Relaxed structures: MgCO3

A uniaxial stress strained MgCO3 along [11-20]. Positive strain is tensile. The atoms and the rest of the lattice relaxed, so that the only stress is the imposed one.

MgCO3 (R-3c), relaxed in PBE (VASP):
{"group": "R-3c", "cell": {"a": 4.685, "c": 15.175}, "sites": [["C", "6a", 0, 0, 0.25], ["Mg", "6b", 0, 0, 0], ["O", "18e", 0, 0.2769, 0.75]]}

MgCO3 (R-3c), relaxed in rSCAN (VASP):
{"group": "R-3c", "cell": {"a": 4.625, "c": 14.845}, "sites": [["C", "6a", 0, 0, 0.25], ["Mg", "6b", 0, 0, 0], ["O", "18e", 0, 0.2782, 0.25]]}

MgCO3 (R-3c), relaxed in PBE+D3 (CP2K):
{"group": "R-3c", "cell": {"a": 4.705, "c": 15.228}, "sites": [["C", "6a", 0, 0, 0.25], ["Mg", "6b", 0, 0, 0], ["O", "18e", 0, 0.2769, 0.25]]}

MgCO3 (R-3c), +1.2% uniaxial strain along [11-20], relaxed in PBE (VASP):
{"group": "C2/c", "cell": {"a": 8.09, "b": 4.741, "c": 5.729, "beta": 118.34}, "sites": [["C", "4e", 0, 0.25, 0.75], ["Mg", "4d", 0.25, 0.25, 0.5], ["O", "4e", 0, 0.0239, 0.25], ["O", "8f", 0.1386, 0.3875, 0.7495]]}

MgCO3 (R-3c), +2.4% uniaxial strain along [11-20], relaxed in PBE (VASP):
{"group": "C2/c", "cell": {"a": 8.066, "b": 4.798, "c": 5.722, "beta": 118.53}, "sites": [["C", "4e", 0, 0.2498, 0.75], ["Mg", "4d", 0.25, 0.25, 0.5], ["O", "4e", 0, 0.0212, 0.25], ["O", "8f", 0.1386, 0.3863, 0.7489]]}

MgCO3 (R-3c), +2.4% uniaxial strain along [11-20], relaxed in PBE+D3 (CP2K):
{"group": "C2/c", "cell": {"a": 8.105, "b": 4.818, "c": 5.742, "beta": 118.57}, "sites": [["C", "4e", 0, 0.2503, 0.75], ["Mg", "4d", 0.25, 0.25, 0.5], ["O", "4e", 0, 0.0207, 0.25], ["O", "8f", 0.1386, 0.3869, 0.7491]]}

MgCO3 (R-3c), +3.6% uniaxial strain along [11-20], relaxed in PBE (VASP):
{"group": "C2/c", "cell": {"a": 8.042, "b": 4.854, "c": 5.716, "beta": 118.69}, "sites": [["C", "4e", 0, 0.2493, 0.75], ["Mg", "4d", 0.25, 0.25, 0.5], ["O", "4e", 0, 0.0188, 0.25], ["O", "8f", 0.1386, 0.3848, 0.7482]]}

MgCO3 (R-3c), +3.6% uniaxial strain along [11-20], relaxed in rSCAN (VASP):
{"group": "C2/c", "cell": {"a": 7.942, "b": 4.791, "c": 5.605, "beta": 119.01}, "sites": [["C", "4e", 0, 0.2497, 0.75], ["Mg", "4d", 0.25, 0.25, 0.5], ["O", "4e", 0, 0.0197, 0.25], ["O", "8f", 0.1394, 0.3859, 0.7487]]}

MgCO3 (R-3c), +3.6% uniaxial strain along [11-20], relaxed in PBE+D3 (CP2K):
{"group": "C2/c", "cell": {"a": 8.084, "b": 4.874, "c": 5.735, "beta": 118.76}, "sites": [["C", "4e", 0, 0.2501, 0.75], ["Mg", "4d", 0.25, 0.25, 0.5], ["O", "4e", 0, 0.018, 0.25], ["O", "8f", 0.1386, 0.3857, 0.7486]]}

MgCO3 (R-3c), +3.6% uniaxial strain along [11-20], other dimensions held, relaxed in PBE (VASP):
{"group": "C2/c", "cell": {"a": 8.115, "b": 4.854, "c": 5.736, "beta": 118.14}, "sites": [["C", "4e", 0, 0.2509, 0.75], ["Mg", "4d", 0.25, 0.25, 0.5], ["O", "4e", 0, 0.4809, 0.25], ["O", "8f", 0.1378, 0.1155, 0.7484]]}

MgCO3 (R-3c), +3.6% uniaxial strain along [11-20], other dimensions held, relaxed in PBE+D3 (CP2K):
{"group": "C2/c", "cell": {"a": 8.149, "b": 4.874, "c": 5.757, "beta": 118.15}, "sites": [["C", "4e", 0, 0.2501, 0.75], ["Mg", "4d", 0.25, 0.25, 0.5], ["O", "4e", 0, 0.4817, 0.25], ["O", "8f", 0.1379, 0.1146, 0.7489]]}
